Relaxed structures: Fe3Ge

In Fe3Ge, one Fe atom in 24 was replaced by Ga or In. All runs used one cell of 32 atoms, in which the atoms and the lattice relaxed.

Ga substituting for Fe in Fe3Ge (Pm-3m), 1 in 24, spin-polarized, relaxed in PBEsol:
{"group": "P4/mmm", "cell": {"a": 7.226, "c": 7.068}, "sites": [["Fe", "1b", 0, 0, 0.5], ["Fe", "1c", 0.5, 0.5, 0], ["Fe", "1d", 0.5, 0.5, 0.5], ["Fe", "2e", 0, 0.5, 0.5], ["Fe", "2f", 0, 0.5, 0], ["Fe", "8s", 0, 0.2516, 0.2467], ["Fe", "8t", 0.2493, 0.5, 0.2541], ["Ga", "1a", 0, 0, 0], ["Ge", "4j", 0.2594, 0.2594, 0], ["Ge", "4k", 0.2471, 0.2471, 0.5]]}

Ga substituting for Fe in Fe3Ge (Pm-3m), 1 in 24, spin-polarized, relaxed in r2SCAN (doubtful):
{"group": "P4/mmm", "cell": {"a": 7.367, "c": 7.377}, "sites": [["Fe", "1b", 0, 0, 0.5], ["Fe", "1c", 0.5, 0.5, 0], ["Fe", "1d", 0.5, 0.5, 0.5], ["Fe", "2e", 0, 0.5, 0.5], ["Fe", "2f", 0, 0.5, 0], ["Fe", "8s", 0, 0.2511, 0.2488], ["Fe", "8t", 0.2497, 0.5, 0.2514], ["Ga", "1a", 0, 0, 0], ["Ge", "4j", 0.2571, 0.2571, 0], ["Ge", "4k", 0.2491, 0.2491, 0.5]]}

Ga substituting for Fe in Fe3Ge (Pm-3m), 1 in 24, spin-polarized, relaxed in HSE06 (doubtful):
{"group": "P4/mmm", "cell": {"a": 7.452, "c": 7.444}, "sites": [["Fe", "1b", 0, 0, 0.5], ["Fe", "1c", 0.5, 0.5, 0], ["Fe", "1d", 0.5, 0.5, 0.5], ["Fe", "2e", 0, 0.5, 0.5], ["Fe", "2f", 0, 0.5, 0], ["Fe", "8s", 0, 0.2502, 0.2502], ["Fe", "8t", 0.2489, 0.5, 0.2491], ["Ga", "1a", 0, 0, 0], ["Ge", "4j", 0.2562, 0.2562, 0], ["Ge", "4k", 0.2499, 0.2499, 0.5]]}

In substituting for Fe in Fe3Ge (Pm-3m), 1 in 24, spin-polarized, relaxed in PBEsol:
{"group": "P4/mmm", "cell": {"a": 7.27, "c": 7.117}, "sites": [["Fe", "1b", 0, 0, 0.5], ["Fe", "1c", 0.5, 0.5, 0], ["Fe", "1d", 0.5, 0.5, 0.5], ["Fe", "2e", 0, 0.5, 0.5], ["Fe", "2f", 0, 0.5, 0], ["Fe", "8s", 0, 0.2607, 0.2529], ["Fe", "8t", 0.2512, 0.5, 0.255], ["Ge", "4j", 0.2643, 0.2643, 0], ["Ge", "4k", 0.2488, 0.2488, 0.5], ["In", "1a", 0, 0, 0]]}

In substituting for Fe in Fe3Ge (Pm-3m), 1 in 24, spin-polarized, relaxed in r2SCAN (doubtful):
{"group": "P4/mmm", "cell": {"a": 7.423, "c": 7.402}, "sites": [["Fe", "1b", 0, 0, 0.5], ["Fe", "1c", 0.5, 0.5, 0], ["Fe", "1d", 0.5, 0.5, 0.5], ["Fe", "2e", 0, 0.5, 0.5], ["Fe", "2f", 0, 0.5, 0], ["Fe", "8s", 0, 0.2593, 0.2544], ["Fe", "8t", 0.2528, 0.5, 0.2521], ["Ge", "4j", 0.2617, 0.2617, 0], ["Ge", "4k", 0.2507, 0.2507, 0.5], ["In", "1a", 0, 0, 0]]}

In substituting for Fe in Fe3Ge (Pm-3m), 1 in 24, spin-polarized, relaxed in HSE06 (doubtful):
{"group": "P4/mmm", "cell": {"a": 7.5, "c": 7.494}, "sites": [["Fe", "1b", 0, 0, 0.5], ["Fe", "1c", 0.5, 0.5, 0], ["Fe", "1d", 0.5, 0.5, 0.5], ["Fe", "2e", 0, 0.5, 0.5], ["Fe", "2f", 0, 0.5, 0], ["Fe", "8s", 0, 0.2573, 0.2558], ["Fe", "8t", 0.2522, 0.5, 0.249], ["Ge", "4j", 0.2605, 0.2605, 0], ["Ge", "4k", 0.2519, 0.2519, 0.5], ["In", "1a", 0, 0, 0]]}
